CuCsClI (P4/mmm)

This crystal was built from NaLiClI (P4/mmm) by replacing Li by Ag, then replacing Ag by Cs, then replacing Na by Cu.

PBEsol: plane-wave DFT (GPAW), gave the structure
HSE06: hybrid DFT (VASP), at the PBEsol geometry
LDA+U: plane-wave DFT (VASP; U = 5.2 eV on Cu d), relaxed for itself
PET-OMAD-S: machine-learned potential, relaxed for itself

Computing times, on virtual CPUs of a shared server
Method | k-points | One run
PBEsol (GPAW) | 6×6×5 | 47 s on 2 CPUs
LDA+U (VASP) | 6×6×5 | not given
r2SCAN (VASP) | 6×6×5 | not given
HSE06 (VASP) | 3×3×3 | not given
PET-OMAD-S | n/a | under 1 s on 1 CPU
One run is the wall time to compute the 4-atom cell from scratch, at fixed geometry with those k-points, plus any analysis of its bands, orbitals and charges, which differs between methods.

A machine-learned potential finds that this structure, once disturbed, distorts and gains at least 519 meV per atom. Spin-orbit coupling is left out of the properties listed below, though the crystal holds I. The formation energy's elemental references include the I2 molecule.

The crystal is tetragonal (P4/mmm). Its primitive cell in extended XYZ format, in Å:
4
Lattice="5.1273 0 0 0 5.1273 0 0 0 5.8827" pbc="T T T"
Cs 0 0 0
Cu 2.564 2.564 2.941
Cl 0 0 2.941
I 2.564 2.564 0

Cs has 2 Cl at 2.94 and 4 I at 3.63 Å.

At 0 K, PBEsol finds it unstable, with imaginary vibration at the zone centre (down to 130i cm⁻¹).

Property | Method and value
Band gap (eV) | PBEsol gives 0.35, HSE06 gives 1.83, LDA+U gives 0.43
Formation energy (eV/atom) | PBEsol gives −0.522, PET-OMAD-S gives −0.474
Volume per atom (Å³) | PBEsol gives 38.66, LDA+U gives 36.40, PET-OMAD-S gives 37.72
Bulk modulus (GPa) | PBEsol gives 15, PET-OMAD-S gives 17
Harmonic-mean electron mass (m_e) | PBEsol gives 0.307, LDA+U gives 0.293
Shear modulus (GPa) | PBEsol gives 6, PET-OMAD-S gives 7
Highest TO phonon at Γ (cm⁻¹) | PBEsol gives 282, PET-OMAD-S gives 285

In PBEsol the gap is nearly direct; the valence edge is mainly Cl p; the conduction edge is mainly Cu s.